Au2CuInSn4 (P2/m)

The starting structure is that of AuSn (P6_3/mmc), with 1/4 of the Au replaced by In and 1/4 of the Au replaced by Cu in one ordered arrangement.

The geometry is from r2SCAN (VASP, 500 eV cutoff) under symmetry constraints. Values from PBEsol (VASP) and the machine-learned potential PET-OMat-S follow a separate relaxation.

Computing times, on virtual CPUs of a shared AMD EPYC server
Method | k-points | One run
r2SCAN (VASP) | 7×8×5 | not given
r2SCAN (GPAW) | 7×8×5 | 6.2 min on 8 CPUs
PBEsol (VASP) | 7×8×5 | not given
LAK (VASP) | 7×8×5 | not given
PET-OMat-S | n/a | under 1 s on 1 CPU
One run is the wall time to compute the 8-atom cell from scratch, at fixed geometry with those k-points, plus any analysis of its bands, orbitals and charges, which differs between methods.

The density of states is a broadened average over interpolated bands, and can be 20% or more from the value at the Fermi level itself. The k-mesh alone can make changes of about 3% in the density of states, so its trend here is hardly resolved.

The crystal is monoclinic (P2/m). Its primitive cell in JSON:
{"lattice_angstrom": [[5.4899, 0.0, 0.0889], [0.0, 4.3755, 0.0], [0.1187, 0.0, 7.7797]], "species": ["Cu", "In", "Sn", "Sn", "Sn", "Sn", "Au", "Au"], "fractional": [[0.5, 0.0, 0.0], [0.0, 0.5, 0.5], [0.274, 0.5, 0.1477], [0.726, 0.5, 0.8523], [0.2984, 0.0, 0.6931], [0.7016, 0.0, 0.3069], [0.0, 0.0, 0.0], [0.5, 0.5, 0.5]]}

Method | Formation energy (eV/atom) | Volume per atom (Å³) | Bulk modulus (GPa) | Density of states at E_F (states/eV per atom)
r2SCAN | −0.037 | 23.35 | n/a | 0.39
PBEsol | −0.103 | 22.87 | n/a | 0.41
PET-OMat-S | −0.073 | 24.31 | 52 | n/a

It has no band gap in r2SCAN.

At 0 K, PET-OMat-S finds a vibration that is very soft or unstable.